Relaxed structures: Ga3PAsSb

Films of Ga3PAsSb with (11-20) faces were cut to different thicknesses. Each has the bulk's composition, and bare surfaces. Indices refer to the conventional cell of the ordered crystal (P3m1). The in-plane lattice was held at the bulk's, and all atoms relaxed.

The (11-20) surface of Ga3PAsSb (P3m1), 4.1 Å film, relaxed in PBEsol (VASP):
12
Lattice="9.9657 0 0 0 7.0274 0 0 0 15.0288" pbc="T T F"
Sb 4.289 6.014 6.016
As 0.912 1.407 6.28
P 7.648 3.667 6.487
Ga 3.125 1.02 7.226
Ga 6.612 5.629 7.213
Ga 9.803 3.344 7.297
Ga 9.803 6.858 7.732
Ga 6.612 2.116 7.815
Ga 3.125 4.534 7.803
P 7.648 0.154 8.542
As 0.912 4.921 8.748
Sb 4.289 2.5 9.013

The (11-20) surface of Ga3PAsSb (P3m1), 6.1 Å film, relaxed in PBEsol (VASP):
18
Lattice="9.9657 0 0 0 7.0274 0 0 0 17.0575" pbc="T T F"
Sb 4.186 5.764 6.055
As 0.683 1.144 6.298
P 7.553 3.553 6.44
Ga 3.067 0.992 6.777
Ga 9.81 3.337 6.946
Ga 6.674 5.673 6.952
Ga 0.052 0.201 8.529
P 7.616 0.165 8.529
Sb 4.285 2.514 8.529
Ga 6.955 2.521 8.529
As 0.927 4.884 8.529
Ga 3.42 5.012 8.529
Ga 9.81 3.337 10.112
Ga 6.674 5.673 10.105
Ga 3.067 0.992 10.281
P 7.553 3.553 10.617
As 0.683 1.144 10.76
Sb 4.186 5.764 11.002

The (11-20) surface of Ga3PAsSb (P3m1), 8.1 Å film, relaxed in PBEsol (VASP):
24
Lattice="9.9657 0 0 0 7.0274 0 0 0 19.0863" pbc="T T F"
Sb 4.23 5.795 5.935
As 0.689 1.154 6.282
P 7.515 3.533 6.514
Ga 3.055 0.922 6.837
Ga 9.754 3.284 7.064
Ga 6.626 5.639 7.085
Ga 3.314 4.877 8.264
Ga 0.034 0.123 8.431
Ga 6.88 2.426 8.509
P 7.618 0.116 8.6
Sb 4.23 2.446 8.59
As 0.867 4.821 8.584
As 0.867 1.307 10.502
P 7.618 3.63 10.486
Sb 4.23 5.96 10.497
Ga 6.88 5.94 10.578
Ga 0.034 3.637 10.656
Ga 3.314 1.364 10.822
Ga 6.626 2.125 12.001
Ga 9.754 6.798 12.023
Ga 3.055 4.436 12.249
P 7.515 0.019 12.573
As 0.689 4.667 12.805
Sb 4.23 2.281 13.151
